Relaxed structures: Ga2B3N4As

Biaxial strain was applied to Ga2B3N4As in the (0001) plane. Positive strain is tensile. Indices refer to the conventional cell of the ordered crystal (R3m). The atoms and the rest of the lattice relaxed, so that the only stress is the imposed one.

Ga2B3N4As (R3m), -1.2% biaxial strain in the (0001) plane, relaxed in PBE+D3(BJ) (VASP):
{"group": "R3m", "cell": {"a": 2.686, "c": 44.355}, "sites": [["As", "3a", 0, 0, 0.5708], ["B", "3a", 0, 0, 0.0153], ["B", "3a", 0, 0, 0.3954], ["B", "3a", 0, 0, 0.7755], ["Ga", "3a", 0, 0, 0.1653], ["Ga", "3a", 0, 0, 0.626], ["N", "3a", 0, 0, 0.1198], ["N", "3a", 0, 0, 0.3604], ["N", "3a", 0, 0, 0.7403], ["N", "3a", 0, 0, 0.9812]]}

Ga2B3N4As (R3m), +1.2% biaxial strain in the (0001) plane, relaxed in PBE+D3(BJ) (VASP):
{"group": "R3m", "cell": {"a": 2.752, "c": 44.3}, "sites": [["As", "3a", 0, 0, 0.4285], ["B", "3a", 0, 0, 0.2248], ["B", "3a", 0, 0, 0.6048], ["B", "3a", 0, 0, 0.9848], ["Ga", "3a", 0, 0, 0.3731], ["Ga", "3a", 0, 0, 0.8351], ["N", "3a", 0, 0, 0.0188], ["N", "3a", 0, 0, 0.2599], ["N", "3a", 0, 0, 0.6397], ["N", "3a", 0, 0, 0.8805]]}

Ga2B3N4As (R3m), +2.4% biaxial strain in the (0001) plane, relaxed in PBE+D3(BJ) (VASP):
{"group": "R3m", "cell": {"a": 2.784, "c": 44.265}, "sites": [["As", "3a", 0, 0, 0.4281], ["B", "3a", 0, 0, 0.225], ["B", "3a", 0, 0, 0.605], ["B", "3a", 0, 0, 0.9849], ["Ga", "3a", 0, 0, 0.3727], ["Ga", "3a", 0, 0, 0.8353], ["N", "3a", 0, 0, 0.0189], ["N", "3a", 0, 0, 0.2599], ["N", "3a", 0, 0, 0.6397], ["N", "3a", 0, 0, 0.8806]]}

Ga2B3N4As (R3m), +2.4% biaxial strain in the (0001) plane, other dimensions held, relaxed in PBE+D3(BJ) (VASP):
{"group": "R3m", "cell": {"a": 2.784, "c": 44.335}, "sites": [["As", "3a", 0, 0, 0.428], ["B", "3a", 0, 0, 0.225], ["B", "3a", 0, 0, 0.605], ["B", "3a", 0, 0, 0.9848], ["Ga", "3a", 0, 0, 0.3726], ["Ga", "3a", 0, 0, 0.8355], ["N", "3a", 0, 0, 0.0188], ["N", "3a", 0, 0, 0.26], ["N", "3a", 0, 0, 0.6397], ["N", "3a", 0, 0, 0.8807]]}
